Relaxed structures: Hf2Sn3S4Se6

One point defect at a time was put into Hf2Sn3S4Se6: Hf vacancy (next to 6 S); Sn interstitial. The perfect cell has 45 atoms. Its lattice was held, and the atoms relaxed.

Hf2Sn3S4Se6 (P3m1), relaxed in rVV10:
{"group": "P3m1", "cell": {"a": 3.807, "c": 30.218}, "sites": [["Hf", "1a", 0, 0, 0.2053], ["Hf", "1a", 0, 0, 0.4025], ["S", "1b", "1/3", "2/3", 0.3565], ["S", "1b", "1/3", "2/3", 0.7424], ["S", "1c", "2/3", "1/3", 0.4485], ["S", "1c", "2/3", "1/3", 0.6512], ["Se", "1b", "1/3", "2/3", 0.1529], ["Se", "1b", "1/3", "2/3", 0.5481], ["Se", "1b", "1/3", "2/3", 0.9441], ["Se", "1c", "2/3", "1/3", 0.0531], ["Se", "1c", "2/3", "1/3", 0.2576], ["Se", "1c", "2/3", "1/3", 0.8456], ["Sn", "1a", 0, 0, 0.6023], ["Sn", "1a", 0, 0, 0.7913], ["Sn", "1a", 0, 0, 0.9987]]}

A neutral Hf vacancy (next to 6 S) in Hf2Sn3S4Se6 (P3m1), 45-atom cell, relaxed in r2SCAN+D3(BJ):
{"group": "P31m", "cell": {"a": 6.473, "c": 30.551}, "sites": [["Hf", "1a", 0, 0, 0.7857], ["Hf", "2b", "1/3", "2/3", 0.5906], ["Hf", "2b", "1/3", "2/3", 0.7856], ["S", "3c", 0, 0.3322, 0.2623], ["S", "3c", 0, 0.3323, 0.6264], ["S", "3c", 0, 0.5635, 0.5295], ["S", "3c", 0, 0.6427, 0.3685], ["Se", "3c", 0, 0.3234, 0.4761], ["Se", "3c", 0, 0.3333, 0.0511], ["Se", "3c", 0, 0.3334, 0.8372], ["Se", "3c", 0, 0.6659, 0.1624], ["Se", "3c", 0, 0.6667, 0.9459], ["Se", "3c", 0, 0.6668, 0.7345], ["Sn", "1a", 0, 0, 0.2143], ["Sn", "1a", 0, 0, 0.4027], ["Sn", "1a", 0, 0, 0.9983], ["Sn", "2b", "1/3", "2/3", 0.2148], ["Sn", "2b", "1/3", "2/3", 0.4206], ["Sn", "2b", "1/3", "2/3", 0.9983]]}

A neutral Hf vacancy (next to 6 S) in Hf2Sn3S4Se6 (P3m1), 45-atom cell, relaxed in rVV10:
{"group": "P31m", "cell": {"a": 6.594, "c": 30.218}, "sites": [["Hf", "1a", 0, 0, 0.7864], ["Hf", "2b", "1/3", "2/3", 0.5927], ["Hf", "2b", "1/3", "2/3", 0.7862], ["S", "3c", 0, 0.3316, 0.2636], ["S", "3c", 0, 0.3374, 0.6298], ["S", "3c", 0, 0.5564, 0.5303], ["S", "3c", 0, 0.6431, 0.3628], ["Se", "3c", 0, 0.3139, 0.4761], ["Se", "3c", 0, 0.3332, 0.0544], ["Se", "3c", 0, 0.3335, 0.8393], ["Se", "3c", 0, 0.6653, 0.1599], ["Se", "3c", 0, 0.6666, 0.9449], ["Se", "3c", 0, 0.6669, 0.734], ["Sn", "1a", 0, 0, 0.2139], ["Sn", "1a", 0, 0, 0.3973], ["Sn", "1a", 0, 0, 0.9995], ["Sn", "2b", "1/3", "2/3", 0.2145], ["Sn", "2b", "1/3", "2/3", 0.4171], ["Sn", "2b", "1/3", "2/3", 0.9995]]}

A neutral Sn interstitial in Hf2Sn3S4Se6 (P3m1), 45-atom cell, relaxed in r2SCAN+D3(BJ):
{"group": "P31m", "cell": {"a": 6.473, "c": 30.551}, "sites": [["Hf", "1a", 0, 0, 0.5914], ["Hf", "1a", 0, 0, 0.7805], ["Hf", "2b", "1/3", "2/3", 0.5914], ["Hf", "2b", "1/3", "2/3", 0.7823], ["S", "3c", 0, 0.3333, 0.6368], ["S", "3c", 0, 0.3334, 0.2616], ["S", "3c", 0, 0.6667, 0.5463], ["S", "3c", 0, 0.6667, 0.3516], ["Se", "3c", 0, 0.3333, 0.4506], ["Se", "3c", 0, 0.3345, 0.0656], ["Se", "3c", 0, 0.3361, 0.8344], ["Se", "3c", 0, 0.6528, 0.9568], ["Se", "3c", 0, 0.6658, 0.7315], ["Se", "3c", 0, 0.6669, 0.1625], ["Sn", "1a", 0, 0, 0.0147], ["Sn", "1a", 0, 0, 0.2147], ["Sn", "1a", 0, 0, 0.3986], ["Sn", "1a", 0, 0, 0.9023], ["Sn", "2b", "1/3", "2/3", 0.0139], ["Sn", "2b", "1/3", "2/3", 0.2147], ["Sn", "2b", "1/3", "2/3", 0.3986]]}

A neutral Sn interstitial in Hf2Sn3S4Se6 (P3m1), 45-atom cell, relaxed in rVV10:
{"group": "P31m", "cell": {"a": 6.594, "c": 30.218}, "sites": [["Hf", "1a", 0, 0, 0.5909], ["Hf", "1a", 0, 0, 0.7809], ["Hf", "2b", "1/3", "2/3", 0.5909], ["Hf", "2b", "1/3", "2/3", 0.7826], ["S", "3c", 0, 0.3333, 0.6369], ["S", "3c", 0, 0.3346, 0.2638], ["S", "3c", 0, 0.6667, 0.5452], ["S", "3c", 0, 0.667, 0.3488], ["Se", "3c", 0, 0.3337, 0.4513], ["Se", "3c", 0, 0.3356, 0.8355], ["Se", "3c", 0, 0.344, 0.0689], ["Se", "3c", 0, 0.618, 0.952], ["Se", "3c", 0, 0.6656, 0.7306], ["Se", "3c", 0, 0.6678, 0.1609], ["Sn", "1a", 0, 0, 0.0203], ["Sn", "1a", 0, 0, 0.2156], ["Sn", "1a", 0, 0, 0.3976], ["Sn", "1a", 0, 0, 0.9108], ["Sn", "2b", "1/3", "2/3", 0.0134], ["Sn", "2b", "1/3", "2/3", 0.2152], ["Sn", "2b", "1/3", "2/3", 0.3974]]}
